Relaxed structures: InN

One point defect at a time was put into InN: N vacancy; In interstitial. The perfect cell has 36 atoms. Its lattice was held, and the atoms relaxed.

A neutral In interstitial in InN (P63mc), 36-atom cell, relaxed in r2SCAN (VASP):
37
Lattice="3.0754 -5.7276 -5.3268 -3.0754 5.7276 -5.3268 6.1508 5.7276 0" pbc="T T T"
N 5.19 2.439 -8.933
In 1.013 2.838 -8.928
In 5.136 5.609 -8.834
N 1.156 -0.674 -8.74
N 4.083 0.315 -7.134
N 8.078 1.876 -7.069
N 1.97 2.439 -7.074
In 4.13 2.731 -7.051
N 4.127 4.952 -7.057
In 2.083 5.609 -7.072
In 4.118 8.464 -7.072
In 1.823 0.363 -6.878
In 0.988 8.565 -5.362
N 5.148 -3.676 -5.288
N 1.04 -0.814 -5.321
N 7.13 -0.756 -5.265
In 5.148 0.071 -5.289
N -1.005 2.071 -5.292
In 7.225 2.747 -5.315
In -1.009 5.636 -5.298
In 5.148 5.597 -5.289
N 5.182 2.23 -5.229
In 1.026 2.838 -5.24
N 1.079 5.054 -5.144
N 4.177 -0.756 -3.56
In 2.115 -0.25 -3.571
N 2.141 1.876 -3.642
In 2.358 6.09 -3.636
N 2.081 -3.654 -3.524
In 4.087 2.747 -3.503
N 4.098 4.913 -3.535
In 4.176 8.566 -3.507
In 0.378 4.364 -2.897
In 1.018 2.117 -1.788
N 1.046 -0.768 -1.74
N 5.134 2.073 -1.736
In 5.077 5.478 -1.729
